Crystal record: SnZnSeTe (P4/mmm)

SnZnSeTe was derived from SnGeSeTe (P4/mmm; itself made from GeSe by substitution) by replacing Ge by Zn.

Method
r2SCAN: meta-GGA DFT (VASP), gave the structure
PBE: plane-wave DFT (Quantum ESPRESSO), relaxed for itself
PET-MAD-S 1.6: machine-learned potential, relaxed for itself
PBEsol: plane-wave DFT (GPAW), at the r2SCAN geometry

Computing times, on virtual CPUs of a shared server
Method | k-points | One run
r2SCAN (VASP) | 9×9×6 | not given
r2SCAN (GPAW) | 9×9×6 | 3.8 min on 2 CPUs
PBE (Quantum ESPRESSO) | 9×9×6 | not given
PBEsol (GPAW) | 9×9×6 | 78 s on 2 CPUs
PET-MAD-S 1.6 | n/a | under 1 s on 1 CPU
One run is the wall time to compute the 4-atom cell from scratch, at fixed geometry with those k-points, plus any analysis of its bands, orbitals and charges, which differs between methods.

A machine-learned potential finds that this structure, once disturbed, distorts and gains at least 93 meV per atom. The density of states is a broadened average over interpolated bands, and can be 20% or more from the value at the Fermi level itself.

Structure
The crystal is tetragonal (P4/mmm). Its primitive cell in POSCAR format:
SnZnSeTe
1.0
4.0933 0 0
0 4.0933 0
0 0 6.0899
Zn Se Sn Te
1 1 1 1
Direct
0 0 0
0 0 0.5
0.5 0.5 0.5
0.5 0.5 0

Properties
Property | Method and value
Formation energy (eV/atom) | r2SCAN gives −0.294, PBE gives −0.280, PET-MAD-S 1.6 gives −0.312
Volume per atom (Å³) | r2SCAN gives 25.51, PBE gives 26.16, PET-MAD-S 1.6 gives 25.46
Bulk modulus (GPa) | PET-MAD-S 1.6 gives 53
Density of states at E_F (states/eV per atom) | r2SCAN gives 0.26, PBE gives 0.31, PBEsol gives 0.31
Shear modulus (GPa) | PET-MAD-S 1.6 gives 29
Debye temperature from elasticity (K) | PET-MAD-S 1.6 gives 242
Highest phonon at Γ (cm⁻¹) | PET-MAD-S 1.6 gives 113

It has no band gap in r2SCAN, and the states at the Fermi level are mainly Se p, Sn s and Te p.

Stability
At 0 K, local-orbital LDA in the program CP2K finds it unstable, with imaginary vibration at the zone centre (down to 96i cm⁻¹).